Crystal record: BAl4AsSb4 (R3m)

This crystal was modelled from GaAl4AsSb4 (R3m; itself made from AlSb by substitution) by replacing Ga by B.

The geometry is from r2SCAN (500 eV cutoff) under symmetry constraints. Values from PBEsol and the machine-learned potential PET-OMAD-S follow a separate relaxation.

Computing times, on virtual CPUs of a shared Intel Xeon server
Method | k-points | One run
r2SCAN | 8×8×8 | 3.2 min on 2 CPUs
PBEsol | 8×8×8 | 2.7 min on 1 CPU
r2SCAN+SOC | 8×8×8 | 7 min on 2 CPUs
HSE06 | 8×8×8 | 2.2 min on 16 CPUs
PET-OMAD-S | n/a | under 1 s on 1 CPU
One run is the wall time to compute the 10-atom cell from scratch, at fixed geometry with those k-points, plus any analysis of its bands, orbitals and charges, which differs between methods.

A machine-learned potential finds that this structure, once disturbed, distorts and gains at least 68 meV per atom. The density of states is a broadened average over interpolated bands, and can be 20% or more from the value at the Fermi level itself.

data_BAl4AsSb4
_symmetry_space_group_name_H-M 'R3m'
_symmetry_Int_Tables_number 160
_cell_length_a 4.212
_cell_length_b 4.212
_cell_length_c 51.654
_cell_angle_alpha 90
_cell_angle_beta 90
_cell_angle_gamma 120
loop_
_atom_site_label
_atom_site_fract_x
_atom_site_fract_y
_atom_site_fract_z
Al1 0 0 0.0011
Al2 0 0 0.4048
Al3 0 0 0.1937
Al4 0 0 0.5973
B1 0 0 0.8009
As1 0 0 0.1461
Sb1 0 0 0.3534
Sb2 0 0 0.757
Sb3 0 0 0.5459
Sb4 0 0 0.9497

At 0 K, r2SCAN finds no imaginary vibration at the zone centre, though PET-OMAD-S finds a vibration that is very soft or unstable.

Property | r2SCAN | PBEsol | PET-OMAD-S
Formation energy (eV/atom) | 0.014 | 0.141 | 0.134
Volume per atom (Å³) | 26.46 | 26.11 | 25.97
Bulk modulus (GPa) | n/a | n/a | 56
Density of states at E_F (states/eV per atom) | 0.06 | 0.08 | n/a
Highest phonon at Γ (cm⁻¹) | 552 | 543 | 547

It has no band gap in r2SCAN. It has none in HSE06 either.